Relaxed structures: Ru2AuAl3

The outermost plane of Al on both faces of a (110) film of Ru2AuAl3 was replaced by Mg, Ga or In. The film has 30 atoms in its cell. They relaxed, at the in-plane lattice that an earlier step gave it.

A (110) film of Ru2AuAl3, about 11 Å thick (on the ordered crystal's own axes), relaxed in PBEsol:
30
Lattice="8.8651 0 0 0 4.3406 0 0 0 21.6811" pbc="T T F"
Au 0 2.17 6.38
Al 1.632 0 6.472
Al 7.233 0 6.472
Al 4.433 0 6.592
Ru 2.975 2.17 6.559
Ru 5.89 2.17 6.559
Al 1.668 2.17 8.627
Al 7.197 2.17 8.627
Au 0 0 8.721
Ru 2.931 0 8.704
Ru 5.934 0 8.704
Al 4.433 2.17 8.687
Al 1.685 0 10.841
Al 4.433 0 10.841
Al 7.18 0 10.841
Au 0 2.17 10.841
Ru 2.938 2.17 10.841
Ru 5.927 2.17 10.841
Au 0 0 12.96
Ru 2.931 0 12.977
Ru 5.934 0 12.977
Al 4.433 2.17 12.994
Al 1.668 2.17 13.054
Al 7.197 2.17 13.054
Al 4.433 0 15.089
Ru 2.975 2.17 15.122
Ru 5.89 2.17 15.122
Al 1.632 0 15.209
Al 7.233 0 15.209
Au 0 2.17 15.301

A (110) film of Ru2AuAl3, about 11 Å thick (on the ordered crystal's own axes), with Mg for the outermost Al, relaxed in PBEsol:
30
Lattice="8.8651 0 0 0 4.3406 0 0 0 21.9208" pbc="T T F"
Mg 4.433 0 6.122
Mg 1.586 0 6.288
Mg 7.279 0 6.288
Au 0 2.17 6.682
Ru 3.158 2.17 6.804
Ru 5.707 2.17 6.804
Au 0 0 8.765
Ru 2.942 0 8.79
Ru 5.923 0 8.79
Al 1.659 2.17 8.78
Al 7.206 2.17 8.78
Al 4.433 2.17 8.949
Al 1.68 0 10.96
Al 4.433 0 10.96
Al 7.185 0 10.96
Au 0 2.17 10.96
Ru 2.916 2.17 10.96
Ru 5.949 2.17 10.96
Al 4.433 2.17 12.972
Ru 2.942 0 13.131
Ru 5.923 0 13.131
Al 1.659 2.17 13.141
Al 7.206 2.17 13.141
Au 0 0 13.155
Ru 3.158 2.17 15.117
Ru 5.707 2.17 15.117
Au 0 2.17 15.239
Mg 1.586 0 15.633
Mg 7.279 0 15.633
Mg 4.433 0 15.798

A (110) film of Ru2AuAl3, about 11 Å thick (on the ordered crystal's own axes), with Ga for the outermost Al, relaxed in PBEsol:
30
Lattice="8.8651 0 0 0 4.3406 0 0 0 21.9208" pbc="T T F"
Ga 1.647 0 6.511
Ga 7.218 0 6.511
Au 0 2.17 6.524
Ga 4.433 0 6.644
Ru 2.976 2.17 6.689
Ru 5.89 2.17 6.689
Ru 2.934 0 8.82
Ru 5.931 0 8.82
Al 1.668 2.17 8.759
Al 4.433 2.17 8.826
Al 7.197 2.17 8.759
Au 0 0 8.861
Al 1.693 0 10.96
Al 4.433 0 10.96
Al 7.172 0 10.96
Au 0 2.17 10.96
Ru 2.939 2.17 10.96
Ru 5.926 2.17 10.96
Au 0 0 13.06
Ru 2.934 0 13.101
Ru 5.931 0 13.101
Al 4.433 2.17 13.095
Al 1.668 2.17 13.162
Al 7.197 2.17 13.162
Ru 2.976 2.17 15.232
Ru 5.89 2.17 15.232
Ga 4.433 0 15.277
Ga 1.647 0 15.41
Ga 7.218 0 15.41
Au 0 2.17 15.397

A (110) film of Ru2AuAl3, about 11 Å thick (on the ordered crystal's own axes), with In for the outermost Al, relaxed in PBEsol:
30
Lattice="8.8651 0 0 0 4.3406 0 0 0 21.9208" pbc="T T F"
In 1.564 0 6.103
In 7.301 0 6.103
In 4.433 0 6.359
Au 0 2.17 6.571
Ru 2.96 2.17 6.714
Ru 5.906 2.17 6.714
Au 0 0 8.812
Ru 2.934 0 8.822
Ru 5.931 0 8.822
Al 1.663 2.17 8.78
Al 4.433 2.17 8.84
Al 7.202 2.17 8.78
Al 1.692 0 10.96
Al 4.433 0 10.96
Al 7.173 0 10.96
Au 0 2.17 10.96
Ru 2.94 2.17 10.96
Ru 5.925 2.17 10.96
Au 0 0 13.109
Ru 2.934 0 13.099
Ru 5.931 0 13.099
Al 1.663 2.17 13.141
Al 4.433 2.17 13.081
Al 7.202 2.17 13.141
Ru 2.96 2.17 15.207
Ru 5.906 2.17 15.207
Au 0 2.17 15.35
In 4.433 0 15.562
In 1.564 0 15.818
In 7.301 0 15.818
